Crystal record: Pb2LaNbS6 (Pmm2)

Pb2LaNbS6 was modelled from Pb2BiNbO6 (Pmm2; itself made from PbTiO3 by substitution) by replacing Bi by La, then replacing O by S.

Method
Structure relaxed by PBEsol in our DFT code. Also run on that structure: MS2 (VASP). Relaxed separately: the machine-learned potential MACE-MPA-0.

Computing times, on virtual CPUs of a shared Intel Xeon (Granite Rapids) server
Method | k-points | One run
PBEsol (our DFT code) | 7×4×5 | 2.2 min on 1 CPU
MS2 (VASP) | 7×4×5 | not given
MACE-MPA-0 | n/a | under 1 s on 1 CPU
One run is the wall time to compute the 10-atom cell from scratch, at fixed geometry with those k-points, plus any analysis of its bands, orbitals and charges, which differs between methods.

A machine-learned potential finds that this structure, once disturbed, distorts and gains at least 79 meV per atom. Spin-orbit coupling is left out of the properties listed below, though the crystal holds Pb. The formation energy's elemental references include the S8 molecule.

Structure
data_Pb2LaNbS6
_symmetry_space_group_name_H-M 'Pmm2'
_symmetry_Int_Tables_number 25
_cell_length_a 4.834
_cell_length_b 9.399
_cell_length_c 6.297
_cell_angle_alpha 90
_cell_angle_beta 90
_cell_angle_gamma 90
loop_
_atom_site_label
_atom_site_fract_x
_atom_site_fract_y
_atom_site_fract_z
S1 0.5 0.2676 0.5743
S2 0 0 0.5443
S3 0.5 0 0.9328
S4 0 0.5 0.5226
S5 0.5 0.5 0.0761
Nb1 0.5 0.5 0.4234
Pb1 0 0.2254 0.8078
La1 0.5 0 0.3562

La has 5 S at 2.67 to 2.87 Å; Nb has 5 S at 2.19 to 2.50 Å; Pb has 6 S at 2.69 to 3.31 Å.

Properties
Property | Method and value
Band gap (eV) | PBEsol gives 0.26, MS2 gives 0.51
Formation energy (eV/atom) | PBEsol gives −0.885, MACE-MPA-0 gives −0.889
Volume per atom (Å³) | PBEsol gives 28.61, MACE-MPA-0 gives 30.58

Stability
At 0 K, MACE-MPA-0 finds it unstable, with imaginary vibration at the zone centre (down to 53i cm⁻¹).